Computed properties of Co6ZrSiGe5 (P6mm)

This crystal was derived from Co6TiSiGe5 (P6mm; itself made from TiCo6Ge6 by substitution) by replacing Ti by Zr.

The geometry is from PBEsol (VASP, 500 eV cutoff) under symmetry constraints. Values from the machine-learned potential PET-OMat-S and SCAN (VASP) follow a separate relaxation.

Computing times, on virtual CPUs of a shared server
Method | k-points | One run
PBEsol (VASP) | 8×8×5 | 2.1 min on 4 CPUs
SCAN (VASP) | 8×8×5 | 2.2 min on 16 CPUs
PET-OMat-S | n/a | under 1 s on 1 CPU
One run is the wall time to compute the 13-atom cell from scratch, at fixed geometry with those k-points, plus any analysis of its bands, orbitals and charges, which differs between methods.

A machine-learned potential finds that this structure, once disturbed, distorts and gains at least 9 meV per atom. The density of states is a broadened average over interpolated bands, and can be 20% or more from the value at the Fermi level itself. The properties listed below are for a state with no moment on Co.

Formation energy (eV/atom): PBEsol gives −0.448, PET-OMat-S gives −0.361
Volume per atom (Å³): PBEsol gives 12.60, PET-OMat-S gives 13.08, SCAN gives 12.60
Bulk modulus (GPa): PET-OMat-S gives 173
Density of states within 0.4 eV of E_F (states/eV per atom): PBEsol gives 0.70, SCAN gives 0.51

It has no band gap in PBEsol, and the states at the Fermi level are mainly Co d.

At 0 K, PET-OMat-S finds it unstable, with imaginary vibration at the zone centre (down to 111i cm⁻¹).

The crystal is hexagonal (P6mm). Its primitive cell in extended XYZ format, in Å:
13
Lattice="0 4.2989 2.482 0 -4.2989 2.482 7.6741 0 0" pbc="T T T"
Si 2.579 0 0
Zr 7.657 0 0
Co 5.763 0 2.482
Co 5.763 2.149 1.241
Co 5.763 -2.149 1.241
Co 1.934 0 2.482
Co 1.934 2.149 1.241
Co 1.934 -2.149 1.241
Ge 0.008 1.433 2.482
Ge 0.008 -1.433 2.482
Ge 3.842 1.433 2.482
Ge 3.842 -1.433 2.482
Ge 5.019 0 0